Magnetic moments of Ba3TiMn2O9 (Cmm2)

The starting structure is that of Ba2SrTi3O9 (Cmm2), with the Ti on one of its sites replaced by Mn, and Sr replaced by Ba.

Method
VASP relaxed the atoms and the lattice in PBE+U, with PBE PAW potentials (O, Ti_pv, Mn_pv, Ba_sv_GW), a 520 eV cutoff, Gaussian smearing of 0.05 eV, U = 3.9 eV on Mn d and 4×4×6 k-points along the computed cell's own vectors. r2SCAN was run once at that geometry, with no U, from the same starting spins. The spins are collinear and spin–orbit coupling is left out, so no moment has an orbital part. An atom's moment is the part within a sphere round it, so the atoms' moments needn't add up to the cell's. In a test, such moments on V to Ni lay typically 0.2 to 0.4 μB from measured ordered moments. In a test, a search of spin orders like the one below ended with antiparallel spins for three in four known antiferromagnets, and with parallel ones for seven in eight ferromagnets.

Computing times, on virtual CPUs of a shared Intel Xeon server
Method | k-points | Work | Runs | Total CPU time
PBE+U (VASP) | 4×4×6 | 1 cell of 15 atoms, relaxed | 6 | 1.8 h
r2SCAN (VASP) | 4×4×6 | 1 cell of 15 atoms, fixed geometry | 1 | 42 min
A total includes any relaxation, mostly from another method's geometry, and further runs for band edges, spin states, other properties or references, whose cells and meshes can differ.

In a metal, r2SCAN tends to overstate moments. The PBE+U formation energy is against the pure elements, each relaxed by the same method but with no U on Mn. It includes the fitted corrections of Wang et al. (2021) that the Materials Project uses: −0.687 eV for each O and −1.668 eV for each Mn. In a test on known compounds, such values lay typically 0.05 eV per atom from measured enthalpies, and over 0.18 in one case of ten. It doesn't show whether the crystal is stable against other compounds.

Structure
The crystal is orthorhombic (Cmm2). Its 15-atom cell in fractional coordinates:
a, b, c = 8.83, 8.83, 4.147 Å; α, β, γ = 90°, 90°, 143.13°
O 0.1665 0.8335 0.9637
O 0.8335 0.1665 0.9637
O 0.5 0.5 0.9632
O 0.332 0.1639 0.4802
O 0 0.5 0.4735
O 0.668 0.8361 0.4802
O 0.8361 0.668 0.4802
O 0.5 0 0.4735
O 0.1639 0.332 0.4802
Ti 0.5 0.5 0.5204
Mn 0.1663 0.8337 0.5081
Mn 0.8337 0.1663 0.5081
Ba 0 0 0.9976
Ba 0.6689 0.3311 0.9928
Ba 0.3311 0.6689 0.9928

Spin moments in μB, in the same order of atoms:
PBE+U: −0.10 −0.10 0.00 −0.05 −0.07 −0.05 −0.05 −0.07 −0.05 −0.01 3.30 3.30 0.00 0.00 0.00
r2SCAN: 0.00 0.00 0.00 0.00 0.01 0.00 0.00 0.01 0.00 0.00 2.90 2.90 0.00 0.00 0.00

Results
Property | Method and value
Net spin moment of the 15-atom cell | PBE+U gives 6.20 μB, r2SCAN gives 6.00 μB
Formation energy | PBE+U gives −2.772 eV/atom
Volume | PBE+U gives 12.93 Å³ per atom

In PBE+U the state given has parallel spins, and no gap or one of under 0.1 eV. Its spins started with sizes of 0.6 μB on Ti and 5 μB on Mn. The crystal was first relaxed from a start with parallel spins, and one other pattern of signs was then tried at that geometry. The first state is the one given. The other had antiparallel spins that cancel, and lay 18 meV per atom of Mn above it. An order that wasn't tried may lie lower. The relaxation kept the symmetry of the atoms and their starting spins. Any distortions of under 0.02 Å were then averaged out.